Crystal record: Sn2Ta2TiSe10 (P3m1)

Sn2Ta2TiSe10 was derived from Hf2Ta2TiSe10 (P3m1; itself made from HfSe2 by substitution) by replacing Hf by Sn.

rev-vdW-DF2: plane-wave DFT (VASP), gave the structure

Computing times, on virtual CPUs of a shared server
Method | k-points | One run
rev-vdW-DF2 (VASP) | 10×10×1 | 2.4 min on 12 CPUs
One run is the wall time to compute the 15-atom cell from scratch, at fixed geometry with those k-points, plus any analysis of its bands, orbitals and charges, which differs between methods.

The density of states is a broadened average over interpolated bands, and can be 20% or more from the value at the Fermi level itself.

The crystal is trigonal (P3m1). Its primitive cell in POSCAR format:
Sn2Ta2TiSe10
1.0
3.6446 0 0
-1.8223 3.1563 0
0 0 30.7278
Ti Se Sn Ta
1 10 2 2
Direct
0 0 0.4019
0.6667 0.3333 0.1479
0.3333 0.6667 0.0522
0.6667 0.3333 0.3532
0.3333 0.6667 0.2567
0.6667 0.3333 0.5451
0.3333 0.6667 0.4508
0.6667 0.3333 0.744
0.3333 0.6667 0.6486
0.6667 0.3333 0.9487
0.3333 0.6667 0.8529
0 0 0.2024
0 0 0.7985
0 0 0.0005
0 0 0.5968

Property | rev-vdW-DF2
Formation energy (eV/atom) | −0.636
Volume per atom (Å³) | 23.56
Density of states within 0.4 eV of E_F (states/eV per atom) | 0.35

It has no band gap in rev-vdW-DF2, and the states at the Fermi level are mainly Ta d and Se p.